Crystal record: Al4Sb3As (P-43m)

This crystal was modelled from GaSb (F-43m) by replacing Ga by Al, then replacing 25% of the Sb by As in an ordered pattern.

PBE: plane-wave DFT (VASP), gave the structure
PBE0@PBE: hybrid DFT (GPAW), at the PBE geometry
PET-OMat-S+D3(BJ): machine-learned potential, relaxed for itself

Computing times, on virtual CPUs of a shared server
Method | k-points | One run
PBE (VASP) | 5×5×5 | not given
rSCAN (GPAW) | 5×5×5 | 4.7 min on 2 CPUs
PBE0@PBE (GPAW) | 3×3×3 | 88 s on 2 CPUs
PET-OMat-S+D3(BJ) | n/a | under 1 s on 1 CPU
One run is the wall time to compute the 8-atom cell from scratch, at fixed geometry with those k-points, plus any analysis of its bands, orbitals and charges, which differs between methods.

The PBE0@PBE k-mesh misses a band edge, which was reached by a step of 0.65 eV along the PBE bands.

data_Al4Sb3As
_symmetry_space_group_name_H-M 'P-43m'
_symmetry_Int_Tables_number 215
_cell_length_a 6.107
_cell_length_b 6.107
_cell_length_c 6.107
_cell_angle_alpha 90
_cell_angle_beta 90
_cell_angle_gamma 90
loop_
_atom_site_label
_atom_site_fract_x
_atom_site_fract_y
_atom_site_fract_z
Al1 0.2597 0.2597 0.2597
As1 0.5 0.5 0.5
Sb1 0 0 0.5

Property | Method and value
Band gap (eV) | PBE gives 0.72, PBE0@PBE gives 1.96
Formation energy (eV/atom) | PBE gives −0.224, PET-OMat-S+D3(BJ) gives −0.126
Volume per atom (Å³) | PBE gives 28.47, PET-OMat-S+D3(BJ) gives 27.45
Bulk modulus (GPa) | PBE gives 53, PET-OMat-S+D3(BJ) gives 58
Harmonic-mean electron mass (m_e) | PBE gives 0.170
Harmonic-mean hole mass (m_e) | PBE gives 0.17

In PBE the gap is indirect; the valence edge is mainly Sb p; the conduction edge is mainly Al s and As s.

At 0 K, PBE finds no imaginary vibration at the zone centre. Its PBE energy of mixing from AlSb and AlAs in the F-43m structure is +24 meV/atom.